PdSb2 (Pnnm)

The starting structure is a calculated one from the Alexandria database (agm002179801).

How was it computed?
The geometry is from r2SCAN (our DFT code, 500 eV cutoff) under symmetry constraints. Values from the hybrid HSE06 (our DFT code) follow a separate relaxation.

Computing times, on virtual CPUs of a shared AMD EPYC server
Method | k-points | One run
r2SCAN (our DFT code) | 8×6×10 | 1.9 min on 1 CPU
r2SCAN+rVV10 (VASP) | 8×6×10 | not given
HSE06 (our DFT code) | 7×5×8 | 62 s on 6 CPUs
HSEsol (our DFT code) | 7×5×8 | 56 s on 6 CPUs
One run is the wall time to compute the 6-atom cell from scratch, at fixed geometry with those k-points, plus any analysis of its bands, orbitals and charges, which differs between methods.

The plasma energy is the unscreened one, from the bands' slopes on the Fermi surface, which was sampled on a fine grid of its own, and not on the k-mesh. It is not the plasmon's energy, which is shifted by transitions between bands. Among metals that have been measured, Drude fits to optical data mostly come within 10% of such values for simple and noble metals. They are up to about 40% lower for transition metals and their compounds, and lower still for strongly correlated ones. The mean over directions is a root mean square. The resistivity is only the part that phonons cause in a perfect, ordered crystal, by the Boltzmann equation with harmonic phonons and no thermal expansion. In tests, half of 74 compounds measured 1.1 to 2 times r2SCAN's value, or 1.2 to 2.1 times PBEsol's, in part from their defects. A quarter measured more, carbides often several times as much, and a few about a third less than was computed. The mean over directions is the inverse of the mean conductivity, and is near a polycrystal's value. HSE06 tends to make a metal's bands too wide and its moments too large, so a GGA is often nearer to measurement.

Where are the atoms?
The crystal is orthorhombic (Pnnm). Its primitive cell in POSCAR format:
PdSb2
1.0
5.3716 0 0
0 6.5776 0
0 0 4.0661
Pd Sb
2 4
Direct
0 0 0
0.5 0.5 0.5
0.2113 0.3666 0
0.7887 0.6334 0
0.7113 0.1334 0.5
0.2887 0.8666 0.5

What is known of its stability?
At 0 K, r2SCAN finds no imaginary vibration in a supercell of 72 atoms.

What does the calculation predict?
Method | Formation energy (eV/atom) | Volume per atom (Å³) | Resistivity from phonons at 300 K (mean over directions), in μΩ cm | Drude plasma energy (mean over directions), in eV
r2SCAN | −0.345 | 23.94 | 18.2 | 4.36
HSE06 | −0.441 | 23.51 | n/a | n/a

It has no band gap in r2SCAN. It has none in HSE06 or HSEsol either. VdW-DF2 in the program VASP disagrees on the volume per atom, giving 27.41 Å³.

What has been measured?
A sample of this composition has been made, with a cell that fits Pa-3 (Chapai et al., 2019).